Computed properties of Rb3I2Cl (Cmcm)

This crystal was modelled from RbI (P63/mmc) by replacing 33.3% of the I by Cl in an ordered pattern.

How was it computed?
Structure relaxed by HSE06 in a DFT program. Relaxed separately: r2SCAN, the machine-learned potential PET-OMAD-S and r2SCAN+rVV10.

Computing times, on virtual CPUs of a shared Intel Xeon server
Method | k-points | One run
HSE06 | 2×2×2 | 2.5 min on 2 CPUs
r2SCAN | 4×4×3 | 3.9 min on 2 CPUs
r2SCAN+rVV10 | 4×4×3 | 78 s on 2 CPUs
PET-OMAD-S | n/a | under 1 s on 1 CPU
One run is the wall time to compute the 12-atom cell from scratch, at fixed geometry with those k-points, plus any analysis of its bands, orbitals and charges, which differs between methods. Semilocal runs correct the energies, forces and stresses of HSE06 for a coarse k-mesh, and a single run's time leaves them out.

Spin-orbit coupling is left out of the properties listed below, though the crystal holds I. The formation energy's elemental references include the I2 molecule. The HSE06 k-mesh is coarse, which can put its gap about 0.05 eV off.

Where are the atoms?
Orthorhombic, Cmcm (No. 63), with a = 15.017 Å, b = 8.587 Å, c = 8.686 Å
Rb 8e (0.3517, 0, 0), 4a (0, 0, 0)
Cl 4c (0, 0.339, 1/4)
I 8g (0.3289, 0.339, 1/4)

Rb has 2 Cl at 3.41 to 3.63 and 4 I at 3.64 to 3.74 Å.

What does the calculation predict?
Property | HSE06 | r2SCAN | PET-OMAD-S | r2SCAN+rVV10
Band gap (eV) | 4.82 | 4.40 | n/a | 4.33
Formation energy (eV/atom) | −1.790 | −1.933 | −1.689 | −1.996
Volume per atom (Å³) | 46.67 | 45.63 | 43.69 | 43.82
Bulk modulus (GPa) | n/a | n/a | 11 | n/a
Harmonic-mean electron mass (m_e) | n/a | 0.376 | n/a | 0.368
Harmonic-mean hole mass (m_e) | n/a | 1.47 | n/a | 1.35
Shear modulus (GPa) | n/a | n/a | 5 | n/a

In HSE06 the gap is direct in this ordered cell.

What is known of its stability?
At 0 K, HSE06 finds a vibration that is very soft or unstable, though r2SCAN finds no imaginary vibration at the zone centre. Its HSE06 energy of mixing from RbI and RbCl in the P63/mmc structure is +20 meV/atom.